Relaxed structures: K3Na3B2S6

One point defect at a time was put into K3Na3B2S6: Na vacancy (8-fold site); B-on-S antisite (site 1 of 3); S vacancy (site 2 of 3). The perfect cell has 28 atoms. Its lattice was held, and the atoms relaxed.

K3Na3B2S6 (P-1), relaxed in PBEsol (GPAW):
{"group": "P-1", "cell": {"a": 6.833, "b": 7.013, "c": 8.686, "alpha": 92.17, "beta": 111.25, "gamma": 118.54}, "sites": [["B", "2i", 0.1885, 0.2593, 0.2725], ["K", "1c", 0, 0.5, 0], ["K", "2i", 0.3748, 0.1864, 0.9856], ["Na", "1b", 0, 0, 0.5], ["Na", "2i", 0.3156, 0.6875, 0.5042], ["S", "2i", 0.0765, 0.7359, 0.719], ["S", "2i", 0.1883, 0.9963, 0.264], ["S", "2i", 0.4469, 0.5164, 0.2697]]}

A neutral Na vacancy (8-fold site) in K3Na3B2S6 (P-1), 28-atom cell, spin-polarized, relaxed in PBEsol (GPAW):
27
Lattice="3.4487 6.179 -0.0546 -3.5463 2.0542 7.8948 6.6675 -4.0535 7.69" pbc="T T T"
S -0.439 0.564 2.148
S 2.994 3.551 2.136
B 3.911 5.138 2.111
Na 5.344 3.016 3.883
Na 1.419 5.332 3.91
Na 1.716 0.945 3.99
S 7.814 3.06 5.483
S 0.92 3.18 5.629
S 3.703 1.68 5.739
B 2.77 3.24 5.684
S 3.658 4.844 5.701
K 4.858 -0.683 7.249
K 8.158 0.949 7.648
K 1.223 0.989 7.792
K 5.327 3.364 7.833
K 1.545 5.145 7.864
K -1.65 3.243 8.042
S 3.001 -0.54 9.725
S 5.692 1.036 9.837
B 3.843 1.06 9.782
S 2.948 2.641 9.782
S -1.25 1.004 10.052
Na 5.157 -1.195 11.574
Na 4.742 2.787 11.899
B 2.651 -1.049 13.412
S 3.618 0.504 13.424
S 7.011 3.527 13.411

A neutral B-on-S antisite (site 1 of 3) in K3Na3B2S6 (P-1), 28-atom cell, spin-polarized, relaxed in PBEsol (GPAW):
28
Lattice="3.4487 6.179 -0.0546 -3.5463 2.0542 7.8948 6.6675 -4.0535 7.69" pbc="T T T"
S -0.437 0.593 2.044
B 3.966 5.196 2.044
S 3.071 3.594 2.054
Na 1.671 1.283 3.702
Na 5.269 3.235 3.969
Na 1.458 5.452 4.005
S 7.743 3.314 5.52
S 3.665 1.566 5.569
B 2.75 3.167 5.635
S 0.899 3.178 5.659
S 3.64 4.762 5.71
K 8.299 0.929 7.447
K 1.387 0.806 7.63
K 5.34 3.115 7.626
K 5.068 -1.002 7.849
K -1.533 3.214 7.845
K 1.981 4.672 8.361
S 2.743 -1.068 9.813
B 3.315 2.187 9.814
B 3.364 0.594 9.879
S -1.175 1.104 10.036
S 5.187 1.217 9.96
Na 4.794 3.44 11.554
Na 5.072 -0.995 11.718
Na 1.372 1.408 11.713
B 2.604 -0.866 13.437
S 6.939 3.706 13.366
S 3.528 0.712 13.463

A neutral S vacancy (site 2 of 3) in K3Na3B2S6 (P-1), 28-atom cell, relaxed in PBEsol (GPAW):
27
Lattice="3.4487 6.179 -0.0546 -3.5463 2.0542 7.8948 6.6675 -4.0535 7.69" pbc="T T T"
B 3.931 5.144 1.895
S -0.391 0.602 2.084
Na 5.261 3.095 3.874
Na 1.478 5.348 3.878
Na 1.504 0.799 4.084
S 7.786 3.139 5.488
S 0.921 3.137 5.593
B 2.767 3.137 5.634
S 3.699 1.556 5.652
S 3.659 4.748 5.67
K 4.999 -0.956 7.695
K 1.286 0.936 7.731
K 8.257 0.933 7.667
K 5.292 3.305 7.83
K -1.604 3.198 7.93
K 1.554 5.106 7.931
S 2.902 -0.502 9.842
B 3.804 1.087 9.849
S 2.892 2.691 9.822
S 5.662 1.092 9.893
S -1.198 1.047 10.047
Na 5.13 -1.101 11.594
Na 1.307 1.165 11.626
Na 4.841 2.986 11.79
B 2.645 -0.974 13.421
S 3.549 0.628 13.447
S 7.017 3.615 13.398
